Relaxed structures: NbC

A uniaxial stress strained NbC along [001]. Positive strain is tensile. The atoms and the rest of the lattice relaxed, so that the only stress is the imposed one.

NbC (Fm-3m), -0.75% uniaxial strain along [001], relaxed in PBEsol (our DFT code):
{"group": "I4/mmm", "cell": {"a": 3.15, "c": 4.417}, "sites": [["C", "2b", 0, 0, 0.5], ["Nb", "2a", 0, 0, 0]]}

NbC (Fm-3m), -0.75% uniaxial strain along [001], relaxed in LDA (VASP):
{"group": "I4/mmm", "cell": {"a": 3.136, "c": 4.396}, "sites": [["C", "2b", 0, 0, 0.5], ["Nb", "2a", 0, 0, 0]]}

NbC (Fm-3m), -0.75% uniaxial strain along [001], relaxed in r2SCAN (our DFT code):
{"group": "I4/mmm", "cell": {"a": 3.173, "c": 4.448}, "sites": [["C", "2b", 0, 0, 0.5], ["Nb", "2a", 0, 0, 0]]}

NbC (Fm-3m), +0.75% uniaxial strain along [001], relaxed in PBEsol (our DFT code):
{"group": "I4/mmm", "cell": {"a": 3.143, "c": 4.483}, "sites": [["C", "2b", 0, 0, 0.5], ["Nb", "2a", 0, 0, 0]]}

NbC (Fm-3m), +0.75% uniaxial strain along [001], relaxed in LDA (VASP):
{"group": "I4/mmm", "cell": {"a": 3.129, "c": 4.463}, "sites": [["C", "2b", 0, 0, 0.5], ["Nb", "2a", 0, 0, 0]]}

NbC (Fm-3m), +0.75% uniaxial strain along [001], relaxed in r2SCAN (our DFT code):
{"group": "I4/mmm", "cell": {"a": 3.165, "c": 4.515}, "sites": [["C", "2b", 0, 0, 0.5], ["Nb", "2a", 0, 0, 0]]}

NbC (Fm-3m), +1.5% uniaxial strain along [001], relaxed in PBEsol (our DFT code):
{"group": "I4/mmm", "cell": {"a": 3.14, "c": 4.517}, "sites": [["C", "2b", 0, 0, 0.5], ["Nb", "2a", 0, 0, 0]]}

NbC (Fm-3m), +1.5% uniaxial strain along [001], relaxed in LDA (VASP):
{"group": "I4/mmm", "cell": {"a": 3.125, "c": 4.496}, "sites": [["C", "2b", 0, 0, 0.5], ["Nb", "2a", 0, 0, 0]]}

NbC (Fm-3m), +1.5% uniaxial strain along [001], relaxed in r2SCAN (our DFT code):
{"group": "I4/mmm", "cell": {"a": 3.161, "c": 4.549}, "sites": [["C", "2b", 0, 0, 0.5], ["Nb", "2a", 0, 0, 0]]}

NbC (Fm-3m), +1.5% uniaxial strain along [001], other dimensions held, relaxed in PBEsol (our DFT code):
{"group": "I4/mmm", "cell": {"a": 3.147, "c": 4.517}, "sites": [["C", "2b", 0, 0, 0.5], ["Nb", "2a", 0, 0, 0]]}

NbC (Fm-3m), +1.5% uniaxial strain along [001], other dimensions held, relaxed in LDA (VASP):
{"group": "I4/mmm", "cell": {"a": 3.132, "c": 4.496}, "sites": [["C", "2b", 0, 0, 0.5], ["Nb", "2a", 0, 0, 0]]}

NbC (Fm-3m), +1.5% uniaxial strain along [001], other dimensions held, relaxed in r2SCAN (our DFT code):
{"group": "I4/mmm", "cell": {"a": 3.169, "c": 4.549}, "sites": [["C", "2b", 0, 0, 0.5], ["Nb", "2a", 0, 0, 0]]}
